Relaxed structures: Au3In

The outermost plane of In on both faces of a (001) film of Au3In was replaced by Al, Sn or Sb. The film has 16 atoms in its cell. They relaxed, at the in-plane lattice that an earlier step gave it.

A (001) film of Au3In, about 10 Å thick, relaxed in PBEsol (VASP):
16
Lattice="4.7133 0 0 0 5.9248 0 0 0 21.5846" pbc="T T F"
In 2.357 0 6.643
Au 2.357 2.962 6.729
Au 0 1.505 7.063
Au 0 4.42 7.063
Au 2.357 1.49 9.248
Au 2.357 4.434 9.248
Au 0 0 9.64
In 0 2.962 9.837
In 2.357 0 11.748
Au 2.357 2.962 11.944
Au 0 1.472 12.336
Au 0 4.453 12.336
Au 2.357 1.457 14.521
Au 2.357 4.468 14.521
Au 0 0 14.856
In 0 2.962 14.942

A (001) film of Au3In, about 10 Å thick, relaxed in BEEF-vdW (VASP):
16
Lattice="4.7133 0 0 0 5.9248 0 0 0 21.5846" pbc="T T F"
In 2.357 0 6.102
Au 2.357 2.962 6.277
Au 0 1.494 6.949
Au 0 4.431 6.949
Au 2.357 1.495 8.969
Au 2.357 4.429 8.969
Au 0 0 9.658
In 0 2.962 9.927
In 2.357 0 11.658
Au 2.357 2.962 11.927
Au 0 1.467 12.616
Au 0 4.458 12.616
Au 2.357 1.469 14.636
Au 2.357 4.456 14.636
Au 0 0 15.308
In 0 2.962 15.482

A (001) film of Au3In, about 10 Å thick, relaxed in LDA+SOC (our DFT code):
16
Lattice="4.7133 0 0 0 5.9248 0 0 0 21.5846" pbc="T T F"
In 2.357 0 6.755
Au 2.357 2.962 6.892
Au 0 1.491 7.306
Au 0 4.434 7.306
Au 2.357 1.468 9.283
Au 2.357 4.457 9.283
Au 0 0 9.803
In 0 2.962 9.839
In 2.357 0 11.746
Au 2.357 2.962 11.782
Au 0 1.495 12.302
Au 0 4.43 12.302
Au 2.357 1.472 14.279
Au 2.357 4.453 14.279
Au 0 0 14.692
In 0 2.962 14.829

A (001) film of Au3In, about 10 Å thick, relaxed in r2SCAN (our DFT code):
16
Lattice="4.7133 0 0 0 5.9248 0 0 0 21.5846" pbc="T T F"
In 2.357 0 6.58
Au 0 1.498 6.556
Au 2.357 2.962 6.587
Au 0 4.427 6.556
Au 2.357 1.493 9.28
Au 2.357 4.432 9.28
Au 0 0 9.379
In 0 2.962 9.701
In 2.357 0 11.883
Au 2.357 2.962 12.206
Au 0 1.47 12.305
Au 0 4.455 12.305
Au 0 0 14.998
Au 2.357 1.465 15.029
In 0 2.962 15.005
Au 2.357 4.46 15.029

A (001) film of Au3In, about 10 Å thick, with Al for the outermost In, relaxed in PBEsol (VASP):
16
Lattice="4.7133 0 0 0 5.9248 0 0 0 21.2362" pbc="T T F"
Au 2.357 2.962 6.619
Al 2.357 0 6.835
Au 0 1.407 6.902
Au 0 4.518 6.902
Au 2.357 1.454 9.04
Au 2.357 4.471 9.04
In 0 2.962 9.568
Au 0 0 9.69
Au 2.357 2.962 11.546
In 2.357 0 11.668
Au 0 1.509 12.196
Au 0 4.416 12.196
Au 2.357 1.556 14.334
Au 2.357 4.369 14.334
Al 0 2.962 14.401
Au 0 0 14.617

A (001) film of Au3In, about 10 Å thick, with Al for the outermost In, relaxed in BEEF-vdW (VASP):
16
Lattice="4.7133 0 0 0 5.9248 0 0 0 21.2362" pbc="T T F"
Au 0 1.401 6.21
Au 2.357 2.962 6.171
Au 0 4.524 6.21
Al 2.357 0 6.501
Au 2.357 1.461 8.786
Au 2.357 4.464 8.786
In 0 2.962 9.529
Au 0 0 9.621
Au 2.357 2.962 11.615
In 2.357 0 11.707
Au 0 1.502 12.45
Au 0 4.423 12.45
Al 0 2.962 14.735
Au 2.357 1.561 15.026
Au 2.357 4.364 15.026
Au 0 0 15.065

A (001) film of Au3In, about 10 Å thick, with Al for the outermost In, relaxed in LDA+SOC (our DFT code):
16
Lattice="4.7133 0 0 0 5.9248 0 0 0 21.2362" pbc="T T F"
Au 2.357 2.962 6.757
Al 2.357 0 6.908
Au 0 1.405 7.064
Au 0 4.52 7.064
Au 2.357 1.441 9.096
Au 2.357 4.484 9.096
In 0 2.962 9.577
Au 0 0 9.723
Au 2.357 2.962 11.513
In 2.357 0 11.659
Au 0 1.522 12.14
Au 0 4.403 12.14
Au 2.357 1.557 14.172
Au 2.357 4.368 14.172
Al 0 2.962 14.328
Au 0 0 14.479

A (001) film of Au3In, about 10 Å thick, with Al for the outermost In, relaxed in r2SCAN (our DFT code):
16
Lattice="4.7133 0 0 0 5.9248 0 0 0 21.2362" pbc="T T F"
Au 0 1.396 6.526
Au 2.357 2.962 6.479
Au 0 4.529 6.526
Al 2.357 0 6.738
Au 2.357 1.442 8.991
Au 2.357 4.483 8.991
In 0 2.962 9.417
Au 0 0 9.671
Au 2.357 2.962 11.565
In 2.357 0 11.82
Au 0 1.521 12.245
Au 0 4.404 12.245
Al 0 2.962 14.498
Au 2.357 1.567 14.71
Au 2.357 4.358 14.71
Au 0 0 14.757

A (001) film of Au3In, about 10 Å thick, with Sn for the outermost In, relaxed in PBEsol (VASP):
16
Lattice="4.7133 0 0 0 5.9248 0 0 0 21.2362" pbc="T T F"
Sn 2.357 0 6.468
Au 2.357 2.962 6.558
Au 0 1.508 6.99
Au 0 4.416 6.99
Au 2.357 1.472 9.051
Au 2.357 4.453 9.051
Au 0 0 9.593
In 0 2.962 9.66
In 2.357 0 11.576
Au 2.357 2.962 11.643
Au 0 1.49 12.186
Au 0 4.435 12.186
Au 2.357 1.454 14.247
Au 2.357 4.471 14.247
Au 0 0 14.678
Sn 0 2.962 14.768

A (001) film of Au3In, about 10 Å thick, with Sn for the outermost In, relaxed in LDA+SOC (our DFT code):
16
Lattice="4.7133 0 0 0 5.9248 0 0 0 21.2362" pbc="T T F"
Sn 2.357 0 6.567
Au 2.357 2.962 6.713
Au 0 1.513 7.086
Au 0 4.412 7.086
Au 2.357 1.462 9.124
Au 2.357 4.463 9.124
Au 0 0 9.603
In 0 2.962 9.647
In 2.357 0 11.59
Au 2.357 2.962 11.633
Au 0 1.5 12.112
Au 0 4.424 12.112
Au 2.357 1.45 14.15
Au 2.357 4.475 14.15
Au 0 0 14.524
Sn 0 2.962 14.669

A (001) film of Au3In, about 10 Å thick, with Sb for the outermost In, relaxed in PBEsol (VASP):
16
Lattice="4.7133 0 0 0 5.9248 0 0 0 21.2362" pbc="T T F"
Sb 2.357 0 6.417
Au 2.357 2.962 6.583
Au 0 1.495 7.061
Au 0 4.429 7.061
Au 2.357 1.427 8.983
Au 2.357 4.498 8.983
In 0 2.962 9.622
Au 0 0 9.796
Au 2.357 2.962 11.44
In 2.357 0 11.614
Au 0 1.536 12.253
Au 0 4.389 12.253
Au 2.357 1.467 14.175
Au 2.357 4.458 14.175
Au 0 0 14.653
Sb 0 2.962 14.82

A (001) film of Au3In, about 10 Å thick, with Sb for the outermost In, relaxed in LDA+SOC (our DFT code):
16
Lattice="4.7133 0 0 0 5.9248 0 0 0 21.2362" pbc="T T F"
Sb 2.357 0 6.511
Au 2.357 2.962 6.729
Au 0 1.499 7.171
Au 0 4.426 7.171
Au 2.357 1.415 9.046
Au 2.357 4.51 9.046
In 0 2.962 9.643
Au 0 0 9.798
Au 2.357 2.962 11.438
In 2.357 0 11.593
Au 0 1.547 12.19
Au 0 4.378 12.19
Au 2.357 1.464 14.065
Au 2.357 4.461 14.065
Au 0 0 14.507
Sb 0 2.962 14.725

A (001) film of Au3In, about 10 Å thick, with Sb for the outermost In, relaxed in r2SCAN (our DFT code):
16
Lattice="4.7133 0 0 0 5.9248 0 0 0 21.2362" pbc="T T F"
Sb 2.357 0 6.031
Au 2.357 2.962 6.503
Au 0 1.44 6.981
Au 0 4.484 6.981
Au 2.357 1.398 8.877
Au 2.357 4.527 8.877
In 0 2.962 9.588
Au 0 0 9.887
Au 2.357 2.962 11.349
In 2.357 0 11.648
Au 0 1.565 12.359
Au 0 4.36 12.359
Au 2.357 1.522 14.255
Au 2.357 4.403 14.255
Au 0 0 14.733
Sb 0 2.962 15.206
